Cubic Pb2CrTaO6 from first principles

The starting structure is that of ScPb2TaO6 (Fm-3m), with Sc replaced by Cr.

Method
VASP relaxed the atoms and the lattice in PBE+U, with PBE PAW potentials (O, Cr_pv, Ta_pv, Pb_d), a 520 eV cutoff, Gaussian smearing of 0.05 eV, U = 3.7 eV on Cr d and 4×4×3 k-points along the computed cell's own vectors. r2SCAN was run once at that geometry, with no U, from the same starting spins. Its potential for Cr has the 3p shell in the core. The spins are collinear and spin–orbit coupling is left out, so no moment has an orbital part. An atom's moment is the part within a sphere round it, so the atoms' moments needn't add up to the cell's. In a test, such moments on V to Ni lay typically 0.2 to 0.4 μB from measured ordered moments. In a test, a search of spin orders like the one below ended with antiparallel spins for three in four known antiferromagnets, and with parallel ones for seven in eight ferromagnets.

Computing times, on virtual CPUs of a shared server
Method | k-points | Work | Runs | Total CPU time
PBE+U (VASP) | 4×4×3 | 1 cell of 20 atoms, relaxed | 8 | 89 min
r2SCAN (VASP) | 4×4×3 | 1 cell of 20 atoms, fixed geometry | 1 | 30 min
A total includes any relaxation, mostly from another method's geometry, and further runs for band edges, spin states, other properties or references, whose cells and meshes can differ.

The PBE+U formation energy is against the pure elements, each relaxed by the same method but with no U on Cr. It includes the fitted corrections of Wang et al. (2021) that the Materials Project uses: −0.687 eV for each O and −1.999 eV for each Cr. In a test on known compounds, such values lay typically 0.05 eV per atom from measured enthalpies, and over 0.18 in one case of ten. It doesn't show whether the crystal is stable against other compounds.

Structure
The crystal is cubic (Fm-3m). Its 20-atom cell in JSON:
{"lattice_angstrom": [[0.0, 4.0183, -4.0183], [0.0, -4.0183, -4.0183], [-8.0366, 0.0, 0.0]], "species": ["O", "O", "O", "O", "O", "O", "O", "O", "O", "O", "O", "O", "Cr", "Cr", "Ta", "Ta", "Pb", "Pb", "Pb", "Pb"], "fractional": [[0.2489, 0.2489, 0.5], [0.7511, 0.7511, 0.5], [0.2489, 0.7511, 0.5], [0.7511, 0.2489, 0.5], [0.0, 0.0, 0.2511], [0.0, 0.0, 0.7489], [0.7489, 0.7489, 0.0], [0.2511, 0.2511, 0.0], [0.7489, 0.2511, 0.0], [0.2511, 0.7489, 0.0], [0.5, 0.5, 0.7511], [0.5, 0.5, 0.2489], [0.0, 0.0, 0.0], [0.5, 0.5, 0.5], [0.0, 0.0, 0.5], [0.5, 0.5, 0.0], [0.0, 0.5, 0.75], [0.0, 0.5, 0.25], [0.5, 0.0, 0.25], [0.5, 0.0, 0.75]]}

Spin moments in μB, in the same order of atoms:
PBE+U: 0.01 0.01 0.01 0.01 −0.02 −0.02 −0.01 −0.01 −0.01 −0.01 0.02 0.02 2.87 −2.87 0.00 0.00 0.00 0.00 0.00 0.00
r2SCAN: 0.00 0.00 0.00 0.00 −0.01 −0.01 0.00 0.00 0.00 0.00 0.01 0.01 2.80 −2.80 −0.01 0.01 0.00 0.00 0.00 0.00

Results
Net spin moment of the 20-atom cell: PBE+U gives 0.00 μB, r2SCAN gives 0.00 μB
Formation energy: PBE+U gives −2.374 eV/atom
Volume: PBE+U gives 12.98 Å³ per atom

In PBE+U the state given has antiparallel spins that cancel, and a gap at the computed k-points. Its spins started with sizes of 4 μB on Cr. The cell was doubled to hold this order. The crystal was first relaxed from a start with parallel spins, and two other patterns of signs were then tried at that geometry. The lower lay 13 meV per atom of Cr below the first state, so it was relaxed in its turn and is the one given. The first had parallel spins, with a net moment of 6.00 μB for this cell. An order that wasn't tried may lie lower. The relaxation kept the symmetry of the atoms and their starting spins. Any distortions of under 0.02 Å were then averaged out.